Tetragonal Li2HgS2 from first principles

Li2HgS2 was derived from Na2HgS2 (I4/mmm) by replacing Na by Li.

VASP relaxed the cell in HSE06, with PBE PAW potentials (Li_sv, S, Hg), a 520 eV cutoff, Gaussian smearing of 0.02 eV, 25% exact exchange screened at 0.2 1/Å, and energies, forces and stresses corrected to twice the k-points along each axis by r2SCAN's change. A copy was also relaxed with r2SCAN (VASP) and the machine-learned potential PET-OMat-S.

Computing times, on virtual CPUs of a shared Intel Xeon server
Method | k-points | One run
HSE06 (VASP) | 4×4×4 | 5.3 min on 2 CPUs
r2SCAN (VASP) | 7×7×7 | 1.9 min on 1 CPU
SCAN (VASP) | 7×7×7 | 2.8 min on 1 CPU
r2SCANh (VASP) | 4×4×4 | 8.1 min on 1 CPU
PET-OMat-S | n/a | under 1 s on 1 CPU
One run is the wall time to compute the 5-atom cell from scratch, at fixed geometry with those k-points, plus any analysis of its bands, orbitals and charges, which differs between methods. Semilocal runs correct the energies, forces and stresses of HSE06 (VASP) for a coarse k-mesh, and a single run's time leaves them out.

A machine-learned potential finds that this structure, once disturbed, distorts and gains at least 9 meV per atom. Spin-orbit coupling is left out of the properties listed below, though the crystal holds Hg. The formation energy's elemental references include the S8 molecule. The HSE06 k-mesh is coarse, which can put its gap about 0.05 eV off.

The crystal is tetragonal, I4/mmm (No. 139), with a = 3.702 Å, c = 15.144 Å. Its sites are Li 4e (0, 0, 0.3233); S 4e (0, 0, 0.1529); Hg 2a (0, 0, 0). Li has 5 S at 2.58 to 2.64 Å.

Property | Method and value
Band gap (eV) | HSE06 gives 1.82, r2SCAN gives 1.21
Formation energy (eV/atom) | HSE06 gives −0.848, r2SCAN gives −0.912, PET-OMat-S gives −0.789
Volume per atom (Å³) | HSE06 gives 20.75, r2SCAN gives 20.57, PET-OMat-S gives 20.80
Harmonic-mean electron mass (m_e) | r2SCAN gives 0.403
Harmonic-mean hole mass (m_e) | r2SCAN gives 0.75
Highest TO phonon at Γ (cm⁻¹) | PET-OMat-S gives 355

In HSE06 the gap is nearly direct.

At 0 K, PBEsol in the program VASP finds it unstable, with imaginary vibration at the zone centre (down to 52i cm⁻¹).